Computed properties of Hf2TiSnS8 (C2/m)

The starting structure is that of SnS2 (P-3m1), with 1/2 of the Sn replaced by Hf and 1/4 of the Sn replaced by Ti in one ordered arrangement.

How was it computed?
Our DFT code relaxed the cell in r2SCAN+D3(BJ), with our DFT code's soft PAW datasets, plane waves to 500 eV, Gaussian smearing of 0.02 eV. That geometry also served for the hybrid HSE06+D3(BJ) (VASP). A copy was also relaxed with rVV10 (our DFT code).

Computing times, on virtual CPUs of a shared AMD EPYC server
Method | k-points | One run
r2SCAN+D3(BJ) (our DFT code) | 7×7×7 | 2 min on 2 CPUs
r2SCAN+D3(BJ) (VASP) | 7×7×7 | not given
rVV10 (our DFT code) | 7×7×7 | 2.4 min on 1 CPU
r2SCAN (our DFT code) | 7×7×7 | 64 s on 2 CPUs
HISS (our DFT code) | 4×4×4 | 53 s on 4 CPUs
HSE06+D3(BJ) (VASP) | 4×4×4 | not given
One run is the wall time to compute the 12-atom cell from scratch, at fixed geometry with those k-points, plus any analysis of its bands, orbitals and charges, which differs between methods. Semilocal runs correct the energies, forces and stresses of HISS (our DFT code) for a coarse k-mesh, and a single run's time leaves them out.

The formation energy's elemental references include the S8 molecule.

Where are the atoms?
data_Hf2TiSnS8
_symmetry_space_group_name_H-M 'C2/m'
_symmetry_Int_Tables_number 12
_cell_length_a 13.216
_cell_length_b 3.585
_cell_length_c 12.462
_cell_angle_alpha 90
_cell_angle_beta 117.19
_cell_angle_gamma 90
loop_
_atom_site_label
_atom_site_fract_x
_atom_site_fract_y
_atom_site_fract_z
S1 0.8782 0 0.0124
S2 0.6141 0 0.2174
S3 0.369 0 0.2668
S4 0.1206 0 0.47
Ti1 0 0.5 0
Sn1 0 0.5 0.5
Hf1 0.0118 0 0.7633

What is known of its stability?
At 0 K, rVV10 finds it unstable, with imaginary vibration at the zone centre (down to 58i cm⁻¹).

What does the calculation predict?
Band gap (eV): r2SCAN+D3(BJ) gives 0.70, HSE06+D3(BJ) gives 1.24, rVV10 gives 0.30
Formation energy (eV/atom): r2SCAN+D3(BJ) gives −1.455, rVV10 gives −1.298
Volume per atom (Å³): r2SCAN+D3(BJ) gives 21.89, rVV10 gives 22.39
Bulk modulus (GPa): rVV10 gives 38

In r2SCAN+D3(BJ) the valence edge is mainly S p; the conduction edge is mainly Ti d and Hf d. The hybrid HISS in our DFT code disagrees on the band gap, giving 1.58 eV.